Relaxed structures: Mg2Cd4SeTe5

One point defect at a time was put into Mg2Cd4SeTe5: Mg vacancy (site 1 of 2); Te vacancy (site 3 of 5); Te vacancy (site 4 of 5). The perfect cell has 24 atoms. Its lattice was held, and the atoms relaxed.

Mg2Cd4SeTe5 (Pmm2), relaxed in r2SCAN:
{"group": "Pmm2", "cell": {"a": 4.575, "b": 4.576, "c": 19.27}, "sites": [["Cd", "1a", 0, 0, 0.3437], ["Cd", "1d", 0.5, 0.5, 0.1714], ["Cd", "1d", 0.5, 0.5, 0.4916], ["Cd", "1d", 0.5, 0.5, 0.8311], ["Mg", "1a", 0, 0, 0.0012], ["Mg", "1a", 0, 0, 0.661], ["Se", "1b", 0, 0.5, 0.4176], ["Te", "1b", 0, 0.5, 0.0844], ["Te", "1b", 0, 0.5, 0.7442], ["Te", "1c", 0.5, 0, 0.2577], ["Te", "1c", 0.5, 0, 0.578], ["Te", "1c", 0.5, 0, 0.9181]]}

Mg2Cd4SeTe5 (Pmm2), relaxed in r2SCAN+rVV10:
{"group": "Pmm2", "cell": {"a": 4.553, "b": 4.554, "c": 19.155}, "sites": [["Cd", "1a", 0, 0, 0.3438], ["Cd", "1d", 0.5, 0.5, 0.1717], ["Cd", "1d", 0.5, 0.5, 0.4913], ["Cd", "1d", 0.5, 0.5, 0.8311], ["Mg", "1a", 0, 0, 0.0014], ["Mg", "1a", 0, 0, 0.6608], ["Se", "1b", 0, 0.5, 0.4175], ["Te", "1b", 0, 0.5, 0.0847], ["Te", "1b", 0, 0.5, 0.7441], ["Te", "1c", 0.5, 0, 0.2579], ["Te", "1c", 0.5, 0, 0.5777], ["Te", "1c", 0.5, 0, 0.9181]]}

A neutral Mg vacancy (site 1 of 2) in Mg2Cd4SeTe5 (Pmm2), 24-atom cell, spin-polarized, relaxed in r2SCAN:
23
Lattice="-4.5761 4.5755 0 4.5761 4.5755 0 0 -4.5755 -19.27" pbc="T T T"
Te 0 -2.343 -17.769
Te 0 2.343 -17.769
Cd -2.288 2.288 -16.114
Cd 2.288 2.288 -16.114
Te -2.277 0 -14.394
Te 2.277 0 -14.394
Mg 0 0 -12.768
Mg 0 4.575 -12.788
Te 0 -2.293 -11.153
Te 0 2.293 -11.153
Cd -2.288 2.288 -9.473
Cd 2.288 2.288 -9.473
Se -2.294 4.575 -8.029
Se 2.294 4.575 -8.029
Cd 0 0 -6.565
Cd 0 4.575 -6.598
Te 0 2.301 -4.911
Te 0 6.849 -4.911
Cd -2.288 2.288 -3.202
Cd 2.288 2.288 -3.202
Te -2.353 4.575 -1.55
Te 2.353 4.575 -1.55
Mg 0 4.575 -0.031

A neutral Mg vacancy (site 1 of 2) in Mg2Cd4SeTe5 (Pmm2), 24-atom cell, spin-polarized, relaxed in PBEsol (doubtful):
23
Lattice="-4.5386 4.5378 0 4.5386 4.5378 0 0 -4.5378 -19.1238" pbc="T T T"
Te 0 -2.482 -17.831
Te 0 2.482 -17.831
Cd -2.269 2.269 -16.152
Cd 2.269 2.269 -16.152
Te -2.242 0 -14.421
Te 2.242 0 -14.421
Mg 0 4.538 -12.777
Mg 0 0 -12.722
Te 0 -2.283 -11.077
Te 0 2.283 -11.077
Cd -2.269 2.269 -9.387
Cd 2.269 2.269 -9.387
Se -2.282 4.538 -7.918
Se 2.282 4.538 -7.918
Cd 0 4.538 -6.485
Cd 0 0 -6.42
Te 0 2.297 -4.757
Te 0 6.779 -4.757
Cd -2.269 2.269 -3.036
Cd 2.269 2.269 -3.036
Te -2.49 4.538 -1.366
Te 2.49 4.538 -1.366
Mg 0 4.538 -0.04

A neutral Mg vacancy (site 1 of 2) in Mg2Cd4SeTe5 (Pmm2), 24-atom cell, spin-polarized, relaxed in r2SCAN+rVV10:
23
Lattice="-4.5535 4.5528 0 4.5535 4.5528 0 0 -4.5528 -19.1549" pbc="T T T"
Te 0 -2.42 -17.778
Te 0 2.42 -17.778
Cd -2.277 2.276 -16.105
Cd 2.277 2.276 -16.105
Te -2.255 0 -14.375
Te 2.255 0 -14.375
Mg 0 4.553 -12.762
Mg 0 0 -12.719
Te 0 -2.288 -11.099
Te 0 2.288 -11.099
Cd -2.277 2.276 -9.408
Cd 2.277 2.276 -9.408
Se -2.289 4.553 -7.955
Se 2.289 4.553 -7.955
Cd 0 0 -6.472
Cd 0 4.553 -6.531
Te 0 2.301 -4.819
Te 0 6.804 -4.819
Cd -2.277 2.276 -3.102
Cd 2.277 2.276 -3.102
Te -2.432 4.553 -1.435
Te 2.432 4.553 -1.435
Mg 0 4.553 -0.037

A neutral Te vacancy (site 3 of 5) in Mg2Cd4SeTe5 (Pmm2), 24-atom cell, relaxed in r2SCAN:
23
Lattice="-4.5761 4.5755 0 4.5761 4.5755 0 0 -4.5755 -19.27" pbc="T T T"
Te -0.025 -2.178 -17.761
Te -0.069 2.423 -17.735
Cd 2.261 2.359 -16.066
Cd -2.333 2.338 -16.013
Te -2.241 0.037 -14.32
Te 2.321 0.066 -14.339
Mg 0.063 -0.012 -12.674
Mg 0.045 4.556 -12.699
Te 0.156 -2.327 -11.051
Te 0.121 2.273 -11.042
Cd 2.446 2.232 -9.376
Cd -2.143 2.2 -9.312
Se -2.198 4.526 -7.904
Se 2.609 4.464 -7.828
Cd 0.196 4.114 -6.923
Cd 0.284 -0.563 -5.958
Te -0.137 2.18 -4.953
Cd -2.933 2.582 -4
Cd 1.687 2.458 -2.88
Te 2.137 4.964 -1.831
Te -2.384 4.565 -1.734
Mg -0.128 0.119 -0.146
Mg -0.083 4.726 -0.097

A neutral Te vacancy (site 3 of 5) in Mg2Cd4SeTe5 (Pmm2), 24-atom cell, relaxed in PBEsol:
23
Lattice="-4.5386 4.5378 0 4.5386 4.5378 0 0 -4.5378 -19.1238" pbc="T T T"
Te -0.02 -2.164 -17.62
Te -0.068 2.406 -17.595
Cd 2.244 2.344 -15.952
Cd -2.312 2.318 -15.893
Te -2.223 0.038 -14.224
Te 2.299 0.07 -14.248
Mg 0.063 -0.018 -12.57
Mg 0.04 4.514 -12.599
Te 0.168 -2.314 -10.938
Te 0.13 2.251 -10.933
Cd 2.434 2.217 -9.29
Cd -2.112 2.186 -9.22
Se 2.603 4.429 -7.751
Se -2.176 4.492 -7.827
Cd 0.203 4.077 -6.849
Cd 0.283 -0.545 -5.931
Te -0.159 2.147 -4.909
Cd -2.921 2.563 -3.988
Cd 1.658 2.436 -2.852
Te 2.11 4.948 -1.861
Te -2.368 4.505 -1.751
Mg -0.138 0.119 -0.166
Mg -0.082 4.685 -0.108

A neutral Te vacancy (site 3 of 5) in Mg2Cd4SeTe5 (Pmm2), 24-atom cell, relaxed in r2SCAN+rVV10:
23
Lattice="-4.5535 4.5528 0 4.5535 4.5528 0 0 -4.5528 -19.1549" pbc="T T T"
Te -0.012 -2.175 -17.663
Te -0.062 2.406 -17.646
Cd 2.254 2.346 -15.981
Cd -2.311 2.325 -15.92
Te 2.311 0.069 -14.253
Te -2.225 0.035 -14.235
Mg 0.063 -0.009 -12.585
Mg 0.046 4.546 -12.615
Te 0.153 -2.307 -10.956
Te 0.111 2.274 -10.961
Cd 2.417 2.237 -9.298
Cd -2.132 2.22 -9.221
Se -2.211 4.53 -7.818
Se 2.592 4.461 -7.759
Cd 0.182 4.141 -6.842
Cd 0.234 -0.587 -5.922
Te -0.148 2.157 -4.931
Cd -2.945 2.518 -3.997
Cd 1.713 2.427 -2.9
Te 2.145 4.931 -1.85
Te -2.349 4.512 -1.763
Mg -0.103 0.115 -0.172
Mg -0.067 4.689 -0.118

A neutral Te vacancy (site 4 of 5) in Mg2Cd4SeTe5 (Pmm2), 24-atom cell, relaxed in r2SCAN:
23
Lattice="-4.5761 4.5755 0 4.5761 4.5755 0 0 -4.5755 -19.27" pbc="T T T"
Te 0.033 -2.001 -17.884
Te -0.05 2.575 -17.884
Cd 2.28 2.502 -16.202
Cd -2.296 2.427 -16.113
Te 2.28 0.185 -14.473
Te -2.296 0.14 -14.418
Mg 0.009 0.071 -12.781
Mg -0.026 4.646 -12.781
Te 0.007 -2.235 -11.138
Te -0.023 2.341 -11.138
Cd -2.296 2.248 -9.391
Cd 2.28 2.234 -9.445
Se 2.28 4.497 -7.963
Se -2.296 4.544 -7.943
Cd -0.025 -0.096 -6.464
Cd 0.008 4.479 -6.464
Te -0.263 2.172 -4.749
Te 0.246 6.747 -4.749
Cd 2.28 1.681 -3.846
Cd 2.28 6.035 -2.324
Te -2.296 4.497 -1.674
Mg -0.111 0.314 -0.262
Mg 0.095 4.89 -0.262

A neutral Te vacancy (site 4 of 5) in Mg2Cd4SeTe5 (Pmm2), 24-atom cell, relaxed in PBEsol:
23
Lattice="-4.5386 4.5378 0 4.5386 4.5378 0 0 -4.5378 -19.1238" pbc="T T T"
Te 0.035 -1.973 -17.764
Te -0.052 2.565 -17.764
Cd 2.261 2.498 -16.11
Cd -2.278 2.4 -16.015
Te 2.261 0.191 -14.402
Te -2.278 0.142 -14.326
Mg 0.018 0.063 -12.69
Mg -0.034 4.601 -12.69
Te 0.008 -2.224 -11.025
Te -0.025 2.314 -11.025
Cd 2.261 2.212 -9.356
Cd -2.278 2.215 -9.299
Se 2.261 4.45 -7.869
Se -2.278 4.499 -7.86
Cd -0.018 -0.096 -6.389
Cd 0.001 4.442 -6.389
Te -0.273 2.151 -4.683
Te 0.257 6.688 -4.683
Cd 2.261 1.651 -3.791
Cd 2.261 6.03 -2.354
Te -2.278 4.433 -1.653
Mg -0.181 0.326 -0.308
Mg 0.164 4.863 -0.308

A neutral Te vacancy (site 4 of 5) in Mg2Cd4SeTe5 (Pmm2), 24-atom cell, relaxed in r2SCAN+rVV10:
23
Lattice="-4.5535 4.5528 0 4.5535 4.5528 0 0 -4.5528 -19.1549" pbc="T T T"
Te 0.037 -2.005 -17.796
Te -0.053 2.547 -17.796
Cd 2.268 2.488 -16.128
Cd -2.285 2.395 -16.028
Te 2.268 0.179 -14.403
Te -2.285 0.128 -14.332
Mg 0.015 0.07 -12.706
Mg -0.032 4.623 -12.706
Te 0.01 -2.222 -11.059
Te -0.027 2.331 -11.059
Cd 2.268 2.231 -9.381
Cd -2.285 2.237 -9.315
Se -2.285 4.533 -7.881
Se 2.268 4.478 -7.892
Cd -0.02 -0.075 -6.409
Cd 0.003 4.478 -6.409
Te -0.271 2.182 -4.697
Te 0.255 6.735 -4.697
Cd 2.268 1.686 -3.8
Cd 2.268 6.001 -2.345
Te -2.285 4.455 -1.664
Mg -0.151 0.296 -0.294
Mg 0.134 4.849 -0.294
